Relaxed structures: SiC

Films of SiC with (100) faces were cut to different thicknesses. Each has the bulk's composition, and bare surfaces. The in-plane lattice was held at the bulk's, and all atoms relaxed.

The (100) surface of SiC (Ama2), 4.3 Å film, relaxed in PBEsol (GPAW):
12
Lattice="5.6766 0.0002 0 -1.6039 5.4453 0 0 0 15.8737" pbc="T T F"
Si 3.555 3.786 5.798
Si -0.004 4.868 6.67
C 3.366 2.183 6.788
C 2.08 1.415 7.165
Si 4.731 1.52 7.937
C 0.963 2.26 7.937
C 1.047 3.828 7.937
Si 2.873 4.558 7.937
C 2.08 1.415 8.709
C 3.366 2.183 9.086
Si -0.004 4.868 9.203
Si 3.555 3.786 10.075

The (100) surface of SiC (Ama2), 5.7 Å film, relaxed in PBEsol (GPAW):
16
Lattice="5.6766 0.0002 0 -1.6039 5.4453 0 0 0 17.3105" pbc="T T F"
Si 3.444 3.83 5.591
C 2.879 2.404 6.799
Si -0.508 5.318 6.827
C 1.524 1.884 6.978
C 0.427 2.667 7.391
Si 2.622 4.663 7.63
Si 4.366 1.719 7.734
C 0.697 4.169 7.709
C 3.802 1.847 9.601
Si 0.416 4.674 9.577
Si 3.732 3.833 9.68
C 2.438 1.164 9.92
C 1.376 1.995 10.332
Si 5.245 1.015 10.484
C 1.492 3.441 10.511
Si 2.701 4.386 11.719

The (100) surface of SiC (Ama2), 7.2 Å film, relaxed in PBEsol (GPAW):
20
Lattice="5.6766 0.0002 0 -1.6039 5.4453 0 0 0 18.7473" pbc="T T F"
Si 3.642 3.748 5.528
C 3.118 2.246 6.533
Si 0.226 4.876 6.526
C 2.02 1.483 6.964
Si 2.716 4.631 7.495
Si 4.445 1.522 7.791
C 1.027 3.746 7.885
C 1.114 2.192 7.993
C 1.821 1.641 9.374
C 3.417 2.008 9.374
Si 3.794 3.902 9.374
Si 0.286 4.734 9.374
C 1.114 2.192 10.755
C 1.027 3.746 10.862
Si 4.445 1.522 10.957
Si 2.716 4.631 11.253
C 2.02 1.483 11.784
C 3.118 2.246 12.214
Si 0.226 4.876 12.221
Si 3.642 3.748 13.219

The (100) surface of SiC (Ama2), 8.6 Å film, relaxed in PBEsol (GPAW):
24
Lattice="5.6766 0.0002 0 -1.6039 5.4453 0 0 0 20.1841" pbc="T T F"
Si 4.088 3.104 5.902
C 2.606 2.183 6.311
Si 0.456 4.951 6.335
C 1.693 1.459 6.939
Si 2.726 4.686 7.194
Si 4.67 1.674 7.787
C 1.044 3.843 7.917
C 1.039 2.214 8.132
Si 3.772 3.959 9.158
C 3.448 2.068 9.273
C 1.833 1.711 9.414
Si 0.272 4.791 9.377
Si 4.519 1.615 10.807
C 1.123 2.242 10.77
C 1.009 3.891 10.911
Si 2.731 4.737 11.026
C 1.83 1.622 12.052
C 3.391 2.087 12.267
Si 0.286 4.952 12.397
Si 3.725 3.939 12.99
C 0.921 2.036 13.245
Si 4.62 1.836 13.85
C 1.358 3.116 13.873
Si 1.822 4.798 14.282
